Relaxed structures: Mo3WTe8

A uniaxial stress strained Mo3WTe8 along [100]. Positive strain is tensile. Indices refer to the conventional cell of the ordered crystal (Imm2). On the hexagonal axes of the simpler crystal in which W and Mo aren't told apart, [100] is of the type <11-20>. The atoms and the rest of the lattice relaxed, so that the only stress is the imposed one.

Mo3WTe8 (Imm2), relaxed in r2SCAN+rVV10 (VASP):
{"group": "Imm2", "cell": {"a": 3.547, "b": 28.416, "c": 6.143}, "sites": [["Mo", "2a", 0, 0, 0.3324], ["Mo", "4d", 0, 0.25, 0.6667], ["Te", "4d", 0, 0.0632, 0.6663], ["Te", "4d", 0, 0.1868, 0.3334], ["Te", "4d", 0, 0.3132, 0.3334], ["Te", "4d", 0, 0.4366, 0.6669], ["W", "2b", 0, 0.5, 0.3342]]}

Mo3WTe8 (Imm2), relaxed in LDA (SIESTA):
{"group": "Imm2", "cell": {"a": 3.504, "b": 27.603, "c": 6.069}, "sites": [["Mo", "2a", 0, 0, 0.3324], ["Mo", "4d", 0, 0.25, 0.6668], ["Te", "4d", 0, 0.0658, 0.666], ["Te", "4d", 0, 0.1843, 0.3334], ["Te", "4d", 0, 0.3157, 0.3335], ["Te", "4d", 0, 0.4341, 0.6671], ["W", "2b", 0, 0.5, 0.3342]]}

Mo3WTe8 (Imm2), -0.8% uniaxial strain along [100], relaxed in r2SCAN+rVV10 (VASP):
{"group": "Imm2", "cell": {"a": 3.518, "b": 28.462, "c": 6.154}, "sites": [["Mo", "2a", 0, 0, 0.6676], ["Mo", "4d", 0, 0.25, 0.3333], ["Te", "4d", 0, 0.0632, 0.3344], ["Te", "4d", 0, 0.1867, 0.6659], ["Te", "4d", 0, 0.3133, 0.6659], ["Te", "4d", 0, 0.4366, 0.3338], ["W", "2b", 0, 0.5, 0.6657]]}

Mo3WTe8 (Imm2), -0.8% uniaxial strain along [100], relaxed in rev-vdW-DF2 (VASP):
{"group": "Imm2", "cell": {"a": 3.507, "b": 28.179, "c": 6.133}, "sites": [["Mo", "2a", 0, 0, 0.3326], ["Mo", "4d", 0, 0.25, 0.6666], ["Te", "4d", 0, 0.0647, 0.6654], ["Te", "4d", 0, 0.1854, 0.334], ["Te", "4d", 0, 0.3146, 0.3341], ["Te", "4d", 0, 0.4352, 0.6665], ["W", "2b", 0, 0.5, 0.3343]]}

Mo3WTe8 (Imm2), -0.8% uniaxial strain along [100], relaxed in LDA (SIESTA):
{"group": "Imm2", "cell": {"a": 3.475, "b": 27.65, "c": 6.079}, "sites": [["Mo", "2a", 0, 0, 0.6676], ["Mo", "4d", 0, 0.25, 0.3334], ["Te", "4d", 0, 0.0658, 0.3347], ["Te", "4d", 0, 0.1842, 0.6659], ["Te", "4d", 0, 0.3158, 0.6659], ["Te", "4d", 0, 0.434, 0.3335], ["W", "2b", 0, 0.5, 0.6656]]}

Mo3WTe8 (Imm2), -1.6% uniaxial strain along [100], relaxed in r2SCAN+rVV10 (VASP):
{"group": "Imm2", "cell": {"a": 3.49, "b": 28.509, "c": 6.164}, "sites": [["Mo", "2a", 0, 0, 0.3319], ["Mo", "4d", 0, 0.25, 0.667], ["Te", "4d", 0, 0.0633, 0.6646], ["Te", "4d", 0, 0.1867, 0.3351], ["Te", "4d", 0, 0.3133, 0.3351], ["Te", "4d", 0, 0.4365, 0.6652], ["W", "2b", 0, 0.5, 0.3342]]}

Mo3WTe8 (Imm2), -1.6% uniaxial strain along [100], relaxed in rev-vdW-DF2 (VASP):
{"group": "Imm2", "cell": {"a": 3.479, "b": 28.226, "c": 6.143}, "sites": [["Mo", "2a", 0, 0, 0.3323], ["Mo", "4d", 0, 0.25, 0.6667], ["Te", "4d", 0, 0.0647, 0.6645], ["Te", "4d", 0, 0.1854, 0.3349], ["Te", "4d", 0, 0.3146, 0.3349], ["Te", "4d", 0, 0.4352, 0.6657], ["W", "2b", 0, 0.5, 0.3343]]}

Mo3WTe8 (Imm2), -1.6% uniaxial strain along [100], relaxed in LDA (SIESTA):
{"group": "Imm2", "cell": {"a": 3.447, "b": 27.697, "c": 6.089}, "sites": [["Mo", "2a", 0, 0, 0.6676], ["Mo", "4d", 0, 0.25, 0.3335], ["Te", "4d", 0, 0.0659, 0.3354], ["Te", "4d", 0, 0.1842, 0.6652], ["Te", "4d", 0, 0.3158, 0.6652], ["Te", "4d", 0, 0.434, 0.3342], ["W", "2b", 0, 0.5, 0.6653]]}

Mo3WTe8 (Imm2), -2.4% uniaxial strain along [100], relaxed in r2SCAN+rVV10 (VASP):
{"group": "Imm2", "cell": {"a": 3.461, "b": 28.551, "c": 6.174}, "sites": [["Mo", "2a", 0, 0, 0.6676], ["Mo", "4d", 0, 0.25, 0.3335], ["Te", "4d", 0, 0.0633, 0.3357], ["Te", "4d", 0, 0.1866, 0.6646], ["Te", "4d", 0, 0.3134, 0.6648], ["Te", "4d", 0, 0.4365, 0.3349], ["W", "2b", 0, 0.5, 0.6654]]}

Mo3WTe8 (Imm2), -2.4% uniaxial strain along [100], relaxed in rev-vdW-DF2 (VASP):
{"group": "Imm2", "cell": {"a": 3.45, "b": 28.273, "c": 6.153}, "sites": [["Mo", "2a", 0, 0, 0.3323], ["Mo", "4d", 0, 0.25, 0.6668], ["Te", "4d", 0, 0.0647, 0.6636], ["Te", "4d", 0, 0.1854, 0.3357], ["Te", "4d", 0, 0.3147, 0.3358], ["Te", "4d", 0, 0.4351, 0.6649], ["W", "2b", 0, 0.5, 0.3343]]}

Mo3WTe8 (Imm2), -2.4% uniaxial strain along [100], relaxed in LDA (SIESTA):
{"group": "Imm2", "cell": {"a": 3.419, "b": 27.744, "c": 6.098}, "sites": [["Mo", "2a", 0, 0, 0.3321], ["Mo", "4d", 0, 0.25, 0.6667], ["Te", "4d", 0, 0.0659, 0.6636], ["Te", "4d", 0, 0.1841, 0.3358], ["Te", "4d", 0, 0.3159, 0.3358], ["Te", "4d", 0, 0.4339, 0.6648], ["W", "2b", 0, 0.5, 0.3346]]}

Mo3WTe8 (Imm2), -2.4% uniaxial strain along [100], other dimensions held, relaxed in r2SCAN+rVV10 (VASP):
{"group": "Imm2", "cell": {"a": 3.461, "b": 28.422, "c": 6.143}, "sites": [["Mo", "2a", 0, 0, 0.6676], ["Mo", "4d", 0, 0.25, 0.3335], ["Te", "4d", 0, 0.0637, 0.3354], ["Te", "4d", 0, 0.1863, 0.665], ["Te", "4d", 0, 0.3137, 0.6651], ["Te", "4d", 0, 0.4361, 0.3346], ["W", "2b", 0, 0.5, 0.6654]]}

Mo3WTe8 (Imm2), -2.4% uniaxial strain along [100], other dimensions held, relaxed in rev-vdW-DF2 (VASP):
{"group": "Imm2", "cell": {"a": 3.45, "b": 28.14, "c": 6.123}, "sites": [["Mo", "2a", 0, 0, 0.3323], ["Mo", "4d", 0, 0.25, 0.6667], ["Te", "4d", 0, 0.0651, 0.664], ["Te", "4d", 0, 0.185, 0.3354], ["Te", "4d", 0, 0.315, 0.3354], ["Te", "4d", 0, 0.4347, 0.6653], ["W", "2b", 0, 0.5, 0.3343]]}

Mo3WTe8 (Imm2), -2.4% uniaxial strain along [100], other dimensions held, relaxed in LDA (SIESTA):
{"group": "Imm2", "cell": {"a": 3.419, "b": 27.601, "c": 6.069}, "sites": [["Mo", "2a", 0, 0, 0.6678], ["Mo", "4d", 0, 0.25, 0.3334], ["Te", "4d", 0, 0.0663, 0.336], ["Te", "4d", 0, 0.1837, 0.6646], ["Te", "4d", 0, 0.3163, 0.6646], ["Te", "4d", 0, 0.4335, 0.3347], ["W", "2b", 0, 0.5, 0.6654]]}
